Cu3Ni4Ge2 (P-3m1)

This crystal was built from Fe3Co4Ge2 (P-3m1) by replacing Fe by Cu, then replacing Co by Ni.

We optimised the atoms and lattice with plane-wave r2SCAN in our DFT code, keeping the symmetry. For comparison we relaxed it with the hybrid HSE06 (our DFT code), PBEsol (our DFT code) and the machine-learned potential MACE-MPA-0.

Computing times, on virtual CPUs of a shared Intel Xeon server
Method | k-points | One run
r2SCAN (our DFT code) | 9×9×4 | 77 s on 1 CPU
PBEsol (our DFT code) | 9×9×4 | 38 s on 1 CPU
MS0 (VASP) | 9×9×4 | not given
r2SCAN+rVV10 (our DFT code) | 9×9×4 | 48 s on 1 CPU
HSE06 (our DFT code) | 9×9×4 | 82 s on 8 CPUs
MACE-MPA-0 | n/a | 1 s on 1 CPU
One run is the wall time to compute the 9-atom cell from scratch, at fixed geometry with those k-points, plus any analysis of its bands, orbitals and charges, which differs between methods.

The properties listed below are for a state with no moment on Ni. HSE06 tends to make a metal's bands too wide and its moments too large, so a GGA is often nearer to measurement. The density of states is a broadened average over interpolated bands, and can be 20% or more from the value at the Fermi level itself.

The crystal is trigonal (P-3m1). Its primitive cell in extended XYZ format, in Å:
9
Lattice="3.9831 0 0 -1.9915 3.4495 0 0 0 7.4792" pbc="T T T"
Cu 0 0 0
Cu 0 2.3 3.401
Cu 1.992 1.15 4.078
Ni 0 0 2.438
Ni 0 0 5.042
Ni 0 2.3 0.867
Ni 1.992 1.15 6.612
Ge 0 2.3 5.864
Ge 1.992 1.15 1.615

Property | r2SCAN | HSE06 | PBEsol | MACE-MPA-0
Formation energy (eV/atom) | −0.120 | −0.158 | −0.187 | −0.157
Volume per atom (Å³) | 11.42 | 11.53 | 11.33 | 11.84
Bulk modulus (GPa) | n/a | n/a | n/a | 162
Density of states at E_F (states/eV per atom) | 0.55 | 0.40 | 0.57 | n/a
Highest phonon at Γ (cm⁻¹) | 253 | n/a | 255 | 225

It has no band gap in r2SCAN, and the states at the Fermi level are mainly Ni d. It has none in HSE06 either.

At 0 K, r2SCAN finds no imaginary vibration at the zone centre.